Relaxed structures: Mg4ScSe5

Films of Mg4ScSe5 were cut with (001), (100) or (110) faces. Each has the bulk's composition, and bare surfaces. Indices refer to the conventional cell of the ordered crystal (I4/mmm). On the cubic axes of the simpler crystal in which Mg and Sc aren't told apart, (001) is of the type {100}, (100) is of the type {110} and (110) is of the type {100}. The in-plane lattice was held at the bulk's, and all atoms relaxed.

The (001) surface of Mg4ScSe5 (I4/mmm), 13.7 Å film, relaxed in r2SCAN:
10
Lattice="3.8574 0 0 0 3.8574 0 0 0 24.0242" pbc="T T F"
Se 0 0 6.382
Mg 1.929 1.929 6.605
Mg 0 0 9.12
Se 1.929 1.929 9.252
Se 0 0 12.012
Sc 1.929 1.929 12.012
Se 1.929 1.929 14.772
Mg 0 0 14.904
Mg 1.929 1.929 17.419
Se 0 0 17.642

The (001) surface of Mg4ScSe5 (I4/mmm), 13.7 Å film, relaxed in PBEsol:
10
Lattice="3.835 0 0 0 3.835 0 0 0 24.0242" pbc="T T F"
Se 0 0 6.406
Mg 1.917 1.917 6.633
Mg 0 0 9.126
Se 1.917 1.917 9.289
Se 0 0 12.012
Sc 1.917 1.917 12.012
Se 1.917 1.917 14.735
Mg 0 0 14.898
Mg 1.917 1.917 17.391
Se 0 0 17.619

The (100) surface of Mg4ScSe5 (I4/mmm), 7.7 Å film, relaxed in r2SCAN:
40
Lattice="3.8574 0 0 0 27.6296 0 0 0 18.7517" pbc="T T F"
Se 1.929 0 6.295
Se 1.929 5.566 6.315
Se 1.929 22.064 6.315
Se 1.929 11.068 6.393
Se 1.929 16.562 6.393
Mg 1.929 2.8 6.701
Mg 1.929 24.83 6.701
Mg 1.929 8.266 6.821
Sc 1.929 13.815 6.791
Mg 1.929 19.364 6.821
Mg 0 5.556 8.051
Mg 0 11.002 8.141
Mg 0 16.627 8.141
Mg 0 22.074 8.051
Sc 0 0 8.221
Se 0 2.764 8.437
Se 0 24.866 8.437
Se 0 8.298 8.503
Se 0 19.332 8.503
Se 0 13.815 8.568
Se 1.929 0 10.183
Se 1.929 5.517 10.249
Se 1.929 22.113 10.249
Se 1.929 11.051 10.314
Se 1.929 16.578 10.314
Sc 1.929 13.815 10.531
Mg 1.929 2.813 10.611
Mg 1.929 24.817 10.611
Mg 1.929 8.259 10.7
Mg 1.929 19.371 10.7
Mg 0 5.549 11.931
Mg 0 22.081 11.931
Sc 0 0 11.961
Mg 0 11.015 12.051
Mg 0 16.614 12.051
Se 0 2.747 12.359
Se 0 8.249 12.437
Se 0 19.381 12.437
Se 0 24.883 12.359
Se 0 13.815 12.457

The (100) surface of Mg4ScSe5 (I4/mmm), 7.7 Å film, relaxed in PBEsol:
40
Lattice="3.835 0 0 0 27.4894 0 0 0 18.7517" pbc="T T F"
Se 1.917 0 6.303
Se 1.917 5.514 6.309
Se 1.917 21.976 6.309
Se 1.917 11.055 6.378
Se 1.917 16.434 6.378
Mg 1.917 2.778 6.725
Mg 1.917 24.712 6.725
Mg 1.917 8.214 6.811
Sc 1.917 13.745 6.845
Mg 1.917 19.275 6.811
Mg 0 5.518 8.063
Mg 0 10.959 8.142
Mg 0 16.53 8.142
Mg 0 21.972 8.063
Sc 0 0 8.22
Se 0 2.733 8.483
Se 0 8.259 8.52
Se 0 19.23 8.52
Se 0 24.756 8.483
Se 0 13.745 8.597
Se 1.917 0 10.154
Se 1.917 5.485 10.232
Se 1.917 22.004 10.232
Se 1.917 11.012 10.268
Se 1.917 16.478 10.268
Sc 1.917 13.745 10.532
Mg 1.917 2.785 10.61
Mg 1.917 24.704 10.61
Mg 1.917 8.227 10.689
Mg 1.917 19.262 10.689
Sc 0 0 11.907
Mg 0 5.53 11.941
Mg 0 21.959 11.941
Mg 0 10.967 12.027
Mg 0 16.522 12.027
Se 0 2.69 12.374
Se 0 8.231 12.443
Se 0 13.745 12.449
Se 0 19.258 12.443
Se 0 24.8 12.374

The (110) surface of Mg4ScSe5 (I4/mmm), 10.8 Å film, relaxed in r2SCAN:
40
Lattice="14.0815 -0.0033 0 -1.0554 5.3521 0 0 0 21.1341" pbc="T T F"
Se 0 0 6.329
Se 5.424 1.07 6.359
Se 10.832 2.136 6.388
Se 2.194 3.213 6.388
Se 7.602 4.279 6.359
Mg 2.725 0.537 6.633
Mg 8.111 1.599 6.623
Mg 4.915 3.749 6.623
Mg 10.301 4.811 6.633
Sc -0.528 2.676 6.717
Mg 5.437 1.072 9.085
Mg 10.796 2.129 9.099
Mg 2.23 3.22 9.099
Mg 7.59 4.277 9.085
Sc 0 0 9.163
Se 2.73 0.538 9.259
Se 8.123 1.602 9.251
Se -0.528 2.676 9.273
Se 4.903 3.747 9.251
Se 10.296 4.81 9.259
Se 0 0 11.861
Se 5.431 1.071 11.883
Se 10.824 2.134 11.875
Se 2.202 3.214 11.875
Se 7.596 4.278 11.883
Mg 2.757 0.544 12.035
Mg 8.117 1.601 12.049
Sc -0.528 2.676 11.971
Mg 4.909 3.748 12.049
Mg 10.269 4.805 12.035
Sc 0 0 14.417
Mg 5.443 1.073 14.511
Mg 10.829 2.135 14.502
Mg 2.197 3.213 14.502
Mg 7.583 4.275 14.511
Se 2.721 0.537 14.746
Se 10.305 4.812 14.746
Se 8.129 1.603 14.775
Se -0.528 2.676 14.805
Se 4.897 3.746 14.775

The (110) surface of Mg4ScSe5 (I4/mmm), 10.8 Å film, relaxed in PBEsol:
40
Lattice="14.0097 -0.0013 0 -1.0493 5.321 0 0 0 21.1341" pbc="T T F"
Se 0 0 6.387
Se 5.397 1.064 6.363
Se 10.804 2.131 6.382
Se 2.156 3.189 6.382
Se 7.563 4.255 6.363
Mg 8.075 1.592 6.641
Mg 4.886 3.727 6.641
Mg 2.715 0.535 6.657
Mg 10.246 4.784 6.657
Sc -0.525 2.66 6.753
Mg 5.403 1.066 9.075
Mg 10.738 2.118 9.082
Mg 2.222 3.202 9.082
Mg 7.557 4.254 9.075
Sc 0 0 9.175
Se 2.696 0.532 9.289
Se 8.084 1.594 9.27
Se -0.525 2.66 9.287
Se 4.877 3.726 9.27
Se 10.265 4.788 9.289
Se 0 0 11.848
Se 10.789 2.128 11.846
Se 2.171 3.192 11.846
Se 5.401 1.065 11.864
Se 7.559 4.255 11.864
Sc -0.525 2.66 11.959
Mg 2.747 0.542 12.052
Mg 8.082 1.594 12.059
Mg 4.879 3.726 12.059
Mg 10.214 4.778 12.052
Sc 0 0 14.381
Mg 5.41 1.067 14.493
Mg 10.77 2.124 14.478
Mg 2.19 3.196 14.478
Mg 7.55 4.253 14.493
Se -0.525 2.66 14.747
Se 2.681 0.529 14.752
Se 8.088 1.595 14.771
Se 4.873 3.725 14.771
Se 10.279 4.791 14.752
